Computed properties of SrMg4Te5 (R-3m)

This crystal was built from SrCd4S5 (R-3m) by replacing S by Te, then replacing Cd by Mg.

We optimised the atoms and lattice with plane-wave r2SCAN in VASP, keeping the symmetry. We then ran the hybrid HSE06 (VASP) on the result. For comparison we relaxed it with PBEsol (VASP).

Computing times, on virtual CPUs of a shared Intel Xeon server
Method | k-points | One run
r2SCAN (VASP) | 8×8×8 | 3.4 min on 4 CPUs
PBEsol (VASP) | 8×8×8 | 3.2 min on 2 CPUs
r2SCAN+D3(BJ) (VASP) | 8×8×8 | 13 min on 2 CPUs
HSE06 (VASP) | 4×4×4 | 5.6 min on 12 CPUs
One run is the wall time to compute the 10-atom cell from scratch, at fixed geometry with those k-points, plus any analysis of its bands, orbitals and charges, which differs between methods.

Spin-orbit coupling is left out of the properties listed below, though the crystal holds Te.

data_SrMg4Te5
_symmetry_space_group_name_H-M 'R-3m'
_symmetry_Int_Tables_number 166
_cell_length_a 4.303
_cell_length_b 4.303
_cell_length_c 53.075
_cell_angle_alpha 90
_cell_angle_beta 90
_cell_angle_gamma 120
loop_
_atom_site_label
_atom_site_fract_x
_atom_site_fract_y
_atom_site_fract_z
Te1 0 0 0.2932
Te2 0 0 0.5
Te3 0 0 0.1029
Sr1 0 0 0
Mg1 0 0 0.4041
Mg2 0 0 0.1986

Sr has 6 Te at 3.27 Å; Mg has 6 Te at 2.97 to 3.01 Å.

Band gap (eV): r2SCAN gives 1.21, HSE06 gives 1.34, PBEsol gives 0.68
Formation energy (eV/atom): r2SCAN gives −1.165, PBEsol gives −0.984
Volume per atom (Å³): r2SCAN gives 28.37, PBEsol gives 27.67
Harmonic-mean electron mass (m_e): r2SCAN gives 0.267, PBEsol gives 0.246
Harmonic-mean hole mass (m_e): r2SCAN gives 0.37, PBEsol gives 0.29

In r2SCAN the gap is indirect; the valence edge is mainly Te p; the conduction edge is mainly Mg s. Local-orbital PBEsol in the program CP2K disagrees on the band gap, giving 0.29 eV.

At 0 K, the machine-learned potential PET-OMat-S finds no imaginary vibration in a supercell of 40 atoms.